Relaxed structures: BaZrWN4

Films of BaZrWN4 were cut with (100) or (110) faces. Each has the bulk's composition, and bare surfaces. Indices refer to the conventional cell of the ordered crystal (P21/m). The in-plane lattice was held at the bulk's, and all atoms relaxed.

BaZrWN4 (P21/m), relaxed in r2SCAN+SOC:
{"group": "P2_1/m", "cell": {"a": 5.77, "b": 5.904, "c": 7.399, "beta": 108.72}, "sites": [["Ba", "2e", 0.2192, 0.25, 0.4386], ["N", "2e", 0.0009, 0.25, 0.0769], ["N", "2e", 0.0275, 0.75, 0.3068], ["N", "4f", 0.456, 0.5123, 0.1771], ["W", "2e", 0.2274, 0.75, 0.1538], ["Zr", "2e", 0.3189, 0.25, 0.9672]]}

The (100) surface of BaZrWN4 (P21/m), 10.9 Å film, relaxed in HSE06:
28
Lattice="5.9115 0 0 0 7.3613 0 0 0 23.4444" pbc="T T F"
N 0.06 2.589 6.629
N 2.895 2.589 6.629
Zr 1.478 1.436 7.39
W 4.434 2.651 7.667
Ba 1.478 4.69 7.777
N 4.434 1.311 8.898
N 4.434 4.074 8.851
N 1.478 7.142 9.012
N 1.478 2.561 9.177
Ba 4.434 6.406 10.181
W 1.478 1.14 10.279
Zr 4.434 2.607 10.651
N 0.048 1.312 11.481
N 2.908 1.312 11.481
N 3.004 4.147 11.963
N 5.864 4.147 11.963
Zr 1.478 2.852 12.794
W 4.434 4.32 13.166
Ba 1.478 6.415 13.263
N 4.434 2.898 14.267
N 4.434 5.679 14.433
N 1.478 4.148 14.546
N 1.478 1.385 14.594
Ba 4.434 0.769 15.668
W 1.478 2.808 15.777
Zr 4.434 4.023 16.055
N 3.016 2.871 16.816
N 5.851 2.871 16.816

The (100) surface of BaZrWN4 (P21/m), 10.9 Å film, relaxed in PBEsol:
28
Lattice="5.8206 0 0 0 7.3243 0 0 0 23.4444" pbc="T T F"
N 0.075 2.574 6.622
N 2.836 2.574 6.622
Zr 1.455 1.387 7.406
W 4.365 2.632 7.674
Ba 1.455 4.653 7.795
N 4.365 1.278 8.907
N 4.365 4.071 8.854
N 1.455 7.066 9.05
N 1.455 2.547 9.179
Ba 4.365 6.371 10.209
W 1.455 1.122 10.3
Zr 4.365 2.615 10.654
N 0.032 1.301 11.519
N 2.878 1.301 11.519
N 2.943 4.131 11.926
N 5.788 4.131 11.926
Zr 1.455 2.817 12.79
W 4.365 4.31 13.145
Ba 1.455 6.385 13.236
N 4.365 2.885 14.265
N 4.365 5.691 14.395
N 1.455 4.154 14.537
N 1.455 1.361 14.591
Ba 4.365 0.779 15.649
W 1.455 2.8 15.77
Zr 4.365 4.045 16.038
N 2.985 2.858 16.823
N 5.746 2.858 16.823

The (100) surface of BaZrWN4 (P21/m), 10.9 Å film, relaxed in r2SCAN:
28
Lattice="5.9065 0 0 0 7.3977 0 0 0 23.4444" pbc="T T F"
N 0.063 2.578 6.614
N 2.89 2.578 6.614
Zr 1.477 1.417 7.389
W 4.43 2.647 7.655
Ba 1.477 4.699 7.795
N 4.43 4.086 8.833
N 4.43 1.304 8.895
N 1.477 7.153 9.041
N 1.477 2.555 9.182
Ba 4.43 6.421 10.185
W 1.477 1.133 10.296
Zr 4.43 2.609 10.65
N 0.042 1.312 11.502
N 2.911 1.312 11.502
N 2.996 4.174 11.943
N 5.864 4.174 11.943
Zr 1.477 2.877 12.795
W 4.43 4.353 13.148
Ba 1.477 6.463 13.259
N 4.43 2.931 14.263
N 4.43 5.731 14.404
N 1.477 4.183 14.549
N 1.477 1.4 14.611
Ba 4.43 0.788 15.649
W 1.477 2.839 15.789
Zr 4.43 4.069 16.056
N 3.016 2.909 16.83
N 5.843 2.909 16.83

The (100) surface of BaZrWN4 (P21/m), 10.9 Å film, relaxed in r2SCAN+SOC:
28
Lattice="5.9014 0 0 0 7.3951 0 0 0 23.4444" pbc="T T F"
N 0.063 2.579 6.614
N 2.888 2.579 6.614
Zr 1.475 1.418 7.39
W 4.426 2.649 7.655
Ba 1.475 4.7 7.794
N 4.426 4.087 8.831
N 4.426 1.306 8.894
N 1.475 7.152 9.041
N 1.475 2.556 9.183
Ba 4.426 6.42 10.186
W 1.475 1.134 10.297
Zr 4.426 2.61 10.648
N 0.042 1.312 11.502
N 2.908 1.312 11.502
N 2.993 4.173 11.943
N 5.859 4.173 11.943
Zr 1.475 2.874 12.796
W 4.426 4.35 13.148
Ba 1.475 6.459 13.259
N 4.426 2.928 14.262
N 4.426 5.727 14.403
N 1.475 4.179 14.55
N 1.475 1.397 14.613
Ba 4.426 0.785 15.65
W 1.475 2.836 15.79
Zr 4.426 4.066 16.054
N 3.013 2.905 16.831
N 5.839 2.905 16.831

The (110) surface of BaZrWN4 (P21/m), 8.0 Å film, relaxed in HSE06:
28
Lattice="7.3613 0.0062 0 -1.8131 8.061 0 0 0 20.764" pbc="T T F"
N 6.845 1.539 6.573
Ba 1.953 2.8 7.223
Zr -1.684 7.673 7.151
N -1.022 5.728 7.562
N 1.738 0.13 8.155
W 6.054 1.879 8.203
N 4.378 2.546 8.26
W 0.244 6.216 8.82
N 6.345 0.089 8.852
N 1.701 5.072 8.866
N 0.017 2.645 9.322
Ba 4.437 4.847 9.467
Zr 0.845 0.77 10.105
N -0.611 5.391 10.291
N 0.621 7.476 10.473
Zr 0.978 4.036 10.659
Ba 2.935 8.026 11.297
N 1.807 2.161 11.442
N 2.84 4.723 11.912
W -0.233 6.651 11.944
N -1.69 7.794 11.898
N 4.807 2.266 12.504
W 3.131 2.933 12.561
N 0.086 4.675 12.609
N 1.032 7.138 13.202
Ba -0.129 2.005 13.541
Zr 1.695 5.193 13.613
N 2.34 3.273 14.191

The (110) surface of BaZrWN4 (P21/m), 8.0 Å film, relaxed in PBEsol:
28
Lattice="7.3243 0 0 -1.8106 7.9806 0 0 0 20.764" pbc="T T F"
N 6.777 1.515 6.575
Zr -1.708 7.579 7.141
Ba 1.902 2.779 7.24
N -1.054 5.634 7.575
N 1.721 0.132 8.145
W 5.988 1.849 8.217
N 4.294 2.504 8.289
W 0.232 6.149 8.819
N 6.294 0.052 8.855
N 1.699 4.999 8.872
N -0.009 2.63 9.33
Ba 4.404 4.796 9.473
Zr 0.824 0.761 10.094
N -0.621 5.328 10.305
N 0.621 7.408 10.459
Zr 0.987 3.994 10.67
Ba 2.92 7.94 11.291
N 1.82 2.125 11.434
N 2.841 4.703 11.909
W -0.232 6.586 11.945
N -1.699 7.737 11.892
N 4.841 2.251 12.475
W 3.147 2.906 12.547
N 0.09 4.623 12.619
N 1.054 7.102 13.189
Ba -0.091 1.976 13.524
Zr 1.709 5.157 13.623
N 2.358 3.24 14.189

The (110) surface of BaZrWN4 (P21/m), 8.0 Å film, relaxed in r2SCAN:
28
Lattice="7.3977 -0.0075 0 -1.837 8.0525 0 0 0 20.764" pbc="T T F"
N 6.864 1.518 6.562
Zr -1.717 7.648 7.132
Ba 1.951 2.8 7.211
N -1.037 5.697 7.551
N 1.739 0.126 8.14
W 6.071 1.85 8.201
N 4.38 2.502 8.273
N 6.371 0.05 8.842
W 0.231 6.202 8.811
N 1.704 5.064 8.866
N -0.006 2.639 9.328
Ba 4.449 4.815 9.493
Zr 0.849 0.767 10.102
N -0.622 5.38 10.291
N 0.609 7.468 10.472
Zr 0.975 4.028 10.662
Ba 2.936 8.025 11.271
N 1.829 2.156 11.436
N 2.85 4.737 11.922
N -1.717 7.783 11.898
W -0.244 6.645 11.953
N 4.841 2.286 12.491
W 3.151 2.938 12.563
N 0.085 4.669 12.624
N 1.023 7.15 13.213
Ba -0.127 1.995 13.553
Zr 1.704 5.2 13.632
N 2.358 3.269 14.202

The (110) surface of BaZrWN4 (P21/m), 8.0 Å film, relaxed in r2SCAN+SOC:
28
Lattice="7.3951 -0.0071 0 -1.8359 8.0466 0 0 0 20.764" pbc="T T F"
N 6.863 1.518 6.562
Zr -1.716 7.641 7.131
Ba 1.951 2.799 7.211
N -1.035 5.691 7.551
N 1.74 0.125 8.139
W 6.07 1.849 8.201
N 4.38 2.499 8.274
N 6.37 0.051 8.841
W 0.232 6.199 8.81
N 1.705 5.062 8.866
N -0.005 2.637 9.327
Ba 4.448 4.811 9.496
Zr 0.848 0.765 10.102
N -0.621 5.377 10.292
N 0.609 7.462 10.472
Zr 0.975 4.026 10.662
Ba 2.934 8.021 11.268
N 1.829 2.154 11.437
N 2.849 4.734 11.923
N -1.717 7.776 11.898
W -0.244 6.64 11.954
N 4.839 2.285 12.49
W 3.149 2.935 12.563
N 0.083 4.667 12.625
N 1.023 7.147 13.212
Ba -0.128 1.992 13.553
Zr 1.704 5.197 13.633
N 2.356 3.266 14.202
